Crystal record: VNbCB (R3m)

VNbCB was built from VNbCN (R3m; itself made from NbN by substitution) by replacing N by B.

How was it computed?
Structure relaxed by PBE in the program VASP. Relaxed separately: the machine-learned potential PET-OMAD-S.

Computing times, on virtual CPUs of a shared server
Method | k-points | One run
PBE (VASP) | 14×14×14 | 2.9 min on 1 CPU
r2SCAN (VASP) | 14×14×14 | 3 min on 2 CPUs
PET-OMAD-S | n/a | under 1 s on 1 CPU
One run is the wall time to compute the 4-atom cell from scratch, at fixed geometry with those k-points, plus any analysis of its bands, orbitals and charges, which differs between methods.

The density of states is a broadened average over interpolated bands, and can be 20% or more from the value at the Fermi level itself. The formation energy's elemental references include diamond-cubic C. The Fermi velocity is from interpolated bands, which at times puts it 10 to 20% too low. A review of the runs doubts the density of states, as the average over energy may be far from the value at the Fermi level itself, and can even change the other way.

Where are the atoms?
The crystal is trigonal (R3m). Its primitive cell in fractional coordinates:
a, b, c = 3.109, 3.109, 5.372 Å; α, β, γ = 90°, 106.82°, 120°
C 0.9891 0.4946 0.4837
B 0.0117 0.0059 0.0176
V 0.5049 0.7525 0.2574
Nb 0.4942 0.2471 0.7413

What does the calculation predict?
Property | PBE | PET-OMAD-S
Formation energy (eV/atom) | −0.494 | n/a
Volume per atom (Å³) | 10.60 | 10.35
Bulk modulus (GPa) | n/a | 258
Density of states at E_F (states/eV per atom) | 0.49 | n/a
Highest phonon at Γ (cm⁻¹) | 690 | 699
Mean Fermi velocity (10⁵ m/s) | 3.6 | n/a

It has no band gap in PBE, and the states at the Fermi level are mainly V d and Nb d.

What is known of its stability?
At 0 K, PBE finds no imaginary vibration at the zone centre.